Relaxed structures: CrRh2

Films of CrRh2 with (10-10) faces were cut to different thicknesses. Each has the bulk's composition, and bare surfaces. The in-plane lattice was held at the bulk's, and all atoms relaxed.

CrRh2 (P63/mmc), relaxed in PBEsol:
{"group": "P6_3/mmc", "cell": {"a": 2.643, "c": 12.712}, "sites": [["Cr", "2b", 0, 0, 0.25], ["Rh", "4f", "1/3", "2/3", 0.0932]]}

The (10-10) surface of CrRh2 (P63/mmc), 4.6 Å film, spin-polarized, relaxed in PBEsol (doubtful):
12
Lattice="2.6434 0 0 0 12.7119 0 0 0 16.8154" pbc="T T F"
Rh 0 1.318 6.769
Rh 0 5.038 6.769
Cr 1.322 9.534 7.225
Cr 1.322 3.178 7.593
Rh 0 7.488 7.78
Rh 0 11.579 7.78
Rh 1.322 1.133 9.036
Rh 1.322 5.223 9.036
Cr 0 9.534 9.223
Cr 0 3.178 9.59
Rh 1.322 7.674 10.047
Rh 1.322 11.394 10.047

The (10-10) surface of CrRh2 (P63/mmc), 4.6 Å film, spin-polarized, relaxed in r2SCAN (doubtful):
12
Lattice="2.6552 0 0 0 12.7905 0 0 0 16.8154" pbc="T T F"
Rh 0 1.277 6.674
Rh 0 5.118 6.674
Cr 1.328 9.593 7.167
Cr 1.328 3.198 7.4
Rh 0 7.518 7.879
Rh 0 11.668 7.879
Rh 1.328 1.122 8.936
Rh 1.328 5.273 8.936
Cr 0 9.593 9.415
Cr 0 3.198 9.648
Rh 1.328 7.672 10.141
Rh 1.328 11.513 10.141

The (10-10) surface of CrRh2 (P63/mmc), 6.9 Å film, spin-polarized, relaxed in PBEsol (doubtful):
18
Lattice="2.6434 0 0 0 12.7119 0 0 0 19.1047" pbc="T T F"
Rh 0 1.318 6.646
Rh 0 5.038 6.646
Cr 1.322 9.534 7.38
Cr 1.322 3.178 7.458
Rh 0 7.481 7.917
Rh 0 11.587 7.917
Rh 1.322 1.179 8.892
Rh 1.322 5.177 8.892
Cr 0 9.534 9.447
Cr 0 3.178 9.657
Rh 1.322 7.535 10.213
Rh 1.322 11.533 10.213
Rh 0 1.125 11.187
Rh 0 5.231 11.187
Cr 1.322 9.534 11.647
Cr 1.322 3.178 11.725
Rh 0 7.674 12.459
Rh 0 11.394 12.459

The (10-10) surface of CrRh2 (P63/mmc), 6.9 Å film, spin-polarized, relaxed in r2SCAN (doubtful):
18
Lattice="2.6552 0 0 0 12.7905 0 0 0 19.1047" pbc="T T F"
Rh 0 1.238 6.62
Rh 0 5.157 6.62
Cr 1.328 9.593 7.247
Cr 1.328 3.198 7.329
Rh 0 7.52 7.868
Rh 0 11.666 7.868
Rh 1.328 1.18 8.904
Rh 1.328 5.215 8.904
Cr 0 9.593 9.466
Cr 0 3.198 9.639
Rh 1.328 7.575 10.201
Rh 1.328 11.611 10.201
Rh 0 1.125 11.237
Rh 0 5.27 11.237
Cr 1.328 9.593 11.776
Cr 1.328 3.198 11.858
Rh 0 7.634 12.485
Rh 0 11.552 12.485

The (10-10) surface of CrRh2 (P63/mmc), 9.2 Å film, spin-polarized, relaxed in PBEsol (doubtful):
24
Lattice="2.6434 0 0 0 12.7119 0 0 0 21.394" pbc="T T F"
Rh 0 1.318 6.616
Rh 0 5.038 6.616
Cr 1.322 3.178 7.43
Cr 1.322 9.534 7.429
Rh 0 7.486 7.933
Rh 0 11.582 7.933
Rh 1.322 1.173 8.864
Rh 1.322 5.183 8.864
Cr 0 9.534 9.472
Cr 0 3.178 9.622
Rh 1.322 7.539 10.259
Rh 1.322 11.529 10.259
Rh 0 1.183 11.135
Rh 0 5.173 11.135
Cr 1.322 9.534 11.772
Cr 1.322 3.178 11.922
Rh 0 7.529 12.53
Rh 0 11.539 12.53
Rh 1.322 1.13 13.461
Rh 1.322 5.226 13.461
Cr 0 3.178 13.965
Cr 0 9.534 13.964
Rh 1.322 7.674 14.778
Rh 1.322 11.394 14.778

The (10-10) surface of CrRh2 (P63/mmc), 9.2 Å film, spin-polarized, relaxed in r2SCAN (doubtful):
24
Lattice="2.6552 0 0 0 12.7905 0 0 0 21.394" pbc="T T F"
Rh 0 1.231 6.545
Rh 0 5.164 6.545
Cr 1.328 3.198 7.261
Cr 1.328 9.593 7.251
Rh 0 7.514 7.904
Rh 0 11.672 7.904
Rh 1.328 1.175 8.82
Rh 1.328 5.22 8.82
Cr 0 9.593 9.481
Cr 0 3.198 9.599
Rh 1.328 7.566 10.256
Rh 1.328 11.619 10.256
Rh 0 1.171 11.138
Rh 0 5.224 11.138
Cr 1.328 9.593 11.795
Cr 1.328 3.198 11.913
Rh 0 7.57 12.574
Rh 0 11.616 12.574
Rh 1.328 1.119 13.49
Rh 1.328 5.276 13.49
Cr 0 3.198 14.143
Cr 0 9.593 14.133
Rh 1.328 7.627 14.849
Rh 1.328 11.559 14.849
